Relaxed structures: InGa2BP4

In InGa2BP4, one Ga atom in 8 (site 2 of 2) was replaced by Zn or Sn. All runs used one cell of 32 atoms, in which the atoms and the lattice relaxed.

Zn substituting for Ga (site 2 of 2) in InGa2BP4 (R3m), 1 in 8, relaxed in r2SCAN (VASP):
{"group": "R3m", "cell": {"a": 7.518, "c": 37.777}, "sites": [["B", "3a", 0, 0, 0.5023], ["B", "9b", 0.0035, 0.5017, 0.5026], ["Ga", "3a", 0, 0, 0.7575], ["Ga", "9b", 0.1668, 0.3336, 0.0908], ["Ga", "9b", 0.1685, 0.337, 0.5755], ["In", "3a", 0, 0, 0.0013], ["In", "9b", 0.0026, 0.5013, 0.0017], ["P", "3a", 0, 0, 0.0682], ["P", "3a", 0, 0, 0.3041], ["P", "3a", 0, 0, 0.5542], ["P", "3a", 0, 0, 0.8194], ["P", "9b", 0.0013, 0.5006, 0.3042], ["P", "9b", 0.167, 0.3339, 0.4017], ["P", "9b", 0.1672, 0.3344, 0.1529], ["P", "9b", 0.1686, 0.3373, 0.8874], ["Zn", "3a", 0, 0, 0.243]]}

Zn substituting for Ga (site 2 of 2) in InGa2BP4 (R3m), 1 in 8, relaxed in PBEsol (VASP):
{"group": "R3m", "cell": {"a": 7.473, "c": 37.706}, "sites": [["B", "3a", 0, 0, 0.4979], ["B", "9b", 0.1682, 0.3365, 0.831], ["Ga", "3a", 0, 0, 0.2423], ["Ga", "9b", 0.0001, 0.5001, 0.2424], ["Ga", "9b", 0.004, 0.502, 0.758], ["In", "3a", 0, 0, 0.9986], ["In", "9b", 0.1681, 0.3362, 0.3314], ["P", "3a", 0, 0, 0.1804], ["P", "3a", 0, 0, 0.446], ["P", "3a", 0, 0, 0.6962], ["P", "3a", 0, 0, 0.9319], ["P", "9b", 0.0006, 0.5003, 0.9316], ["P", "9b", 0.0009, 0.5004, 0.1802], ["P", "9b", 0.005, 0.5025, 0.4461], ["P", "9b", 0.1675, 0.3349, 0.0293], ["Zn", "3a", 0, 0, 0.757]]}

Sn substituting for Ga (site 2 of 2) in InGa2BP4 (R3m), 1 in 8, relaxed in r2SCAN (VASP):
{"group": "R3m", "cell": {"a": 7.621, "c": 37.567}, "sites": [["B", "3a", 0, 0, 0.5013], ["B", "9b", 0.0008, 0.5004, 0.5007], ["Ga", "3a", 0, 0, 0.7575], ["Ga", "9b", 0.0007, 0.5004, 0.7572], ["Ga", "9b", 0.0046, 0.5023, 0.2427], ["In", "3a", 0, 0, 0.0012], ["In", "9b", 0.1709, 0.3419, 0.3353], ["P", "3a", 0, 0, 0.0684], ["P", "3a", 0, 0, 0.3092], ["P", "3a", 0, 0, 0.5534], ["P", "3a", 0, 0, 0.8197], ["P", "9b", 0.0004, 0.5002, 0.8197], ["P", "9b", 0.0164, 0.5082, 0.5528], ["P", "9b", 0.167, 0.3341, 0.4023], ["P", "9b", 0.1673, 0.3345, 0.638], ["Sn", "3a", 0, 0, 0.2434]]}

Sn substituting for Ga (site 2 of 2) in InGa2BP4 (R3m), 1 in 8, relaxed in PBEsol (VASP):
{"group": "R3m", "cell": {"a": 7.573, "c": 37.462}, "sites": [["B", "3a", 0, 0, 0.4992], ["B", "9b", 0.0009, 0.5004, 0.4996], ["Ga", "3a", 0, 0, 0.2422], ["Ga", "9b", 0.1671, 0.3342, 0.576], ["Ga", "9b", 0.1692, 0.3384, 0.0907], ["In", "3a", 0, 0, 0.9986], ["In", "9b", 0.0095, 0.5048, 0.9978], ["P", "3a", 0, 0, 0.1799], ["P", "3a", 0, 0, 0.447], ["P", "3a", 0, 0, 0.6905], ["P", "3a", 0, 0, 0.9316], ["P", "9b", 0.0009, 0.5004, 0.931], ["P", "9b", 0.0015, 0.5007, 0.6955], ["P", "9b", 0.1671, 0.3343, 0.5134], ["P", "9b", 0.175, 0.35, 0.7809], ["Sn", "3a", 0, 0, 0.7564]]}
